Relaxed structures: Ni9Al2Ge

Films of Ni9Al2Ge with (0001) faces were cut to different thicknesses. Each has the bulk's composition, and bare surfaces. Indices refer to the conventional cell of the ordered crystal (P-3m1). The in-plane lattice was held at the bulk's, and all atoms relaxed.

The (0001) surface of Ni9Al2Ge (P-3m1), 6.1 Å film, spin-polarized, relaxed in PBEsol (Quantum ESPRESSO):
12
Lattice="4.9791 0 0 -2.4896 4.312 0 0 0 17.1265" pbc="T T F"
Al 2.49 1.437 6.452
Ni 0 1.44 6.588
Ni -1.243 3.592 6.588
Ni 1.243 3.592 6.588
Ge 0 0 8.563
Ni 2.49 0 8.563
Ni -1.245 2.156 8.563
Ni 1.245 2.156 8.563
Ni 1.247 0.72 10.538
Ni 3.732 0.72 10.538
Ni 2.49 2.872 10.538
Al 0 2.875 10.675

The (0001) surface of Ni9Al2Ge (P-3m1), 12.2 Å film, spin-polarized, relaxed in PBEsol (Quantum ESPRESSO):
24
Lattice="4.9791 0 0 -2.4896 4.312 0 0 0 23.2258" pbc="T T F"
Al 2.49 1.437 6.44
Ni 0 1.437 6.59
Ni -1.245 3.593 6.59
Ni 1.245 3.593 6.59
Ge 0 0 8.586
Ni 2.49 0.009 8.564
Ni 1.252 2.152 8.564
Ni 3.727 2.152 8.564
Ni 1.244 0.718 10.593
Ni 3.735 0.718 10.593
Al 0 2.875 10.619
Ni 2.49 2.875 10.593
Ni 0 1.437 12.632
Al 2.49 1.437 12.607
Ni -1.245 3.594 12.632
Ni 1.245 3.594 12.632
Ge 0 0 14.64
Ni -1.237 2.16 14.662
Ni 1.237 2.16 14.662
Ni 0 4.303 14.662
Ni 1.245 0.719 16.636
Ni 3.734 0.719 16.636
Ni 2.49 2.875 16.636
Al 0 2.875 16.786

The (0001) surface of Ni9Al2Ge (P-3m1), 18.3 Å film, spin-polarized, relaxed in PBEsol (Quantum ESPRESSO):
36
Lattice="4.9791 0 0 -2.4896 4.312 0 0 0 29.3252" pbc="T T F"
Al 2.49 1.437 6.456
Ni 0 1.438 6.591
Ni -1.244 3.593 6.591
Ni 1.244 3.593 6.591
Ge 0 0 8.589
Ni 2.49 0.007 8.567
Ni 1.251 2.153 8.567
Ni 3.728 2.153 8.567
Ni 1.245 0.719 10.592
Ni 3.734 0.719 10.592
Al 0 2.875 10.627
Ni 2.49 2.875 10.592
Ni 0 1.436 12.633
Al 2.49 1.437 12.605
Ni -1.246 3.594 12.633
Ni 1.246 3.594 12.633
Ge 0 0 14.663
Ni 2.49 0 14.663
Ni -1.245 2.156 14.663
Ni 1.245 2.156 14.663
Ni 1.244 0.718 16.692
Ni 3.736 0.718 16.692
Al 0 2.875 16.72
Ni 2.49 2.876 16.692
Ni 0 1.437 18.733
Al 2.49 1.437 18.698
Ni -1.245 3.593 18.733
Ni 1.245 3.593 18.733
Ge 0 0 20.736
Ni -1.239 2.16 20.759
Ni 1.239 2.16 20.759
Ni 0 4.305 20.759
Ni 1.246 0.719 22.734
Ni 3.734 0.719 22.734
Ni 2.49 2.874 22.734
Al 0 2.875 22.87
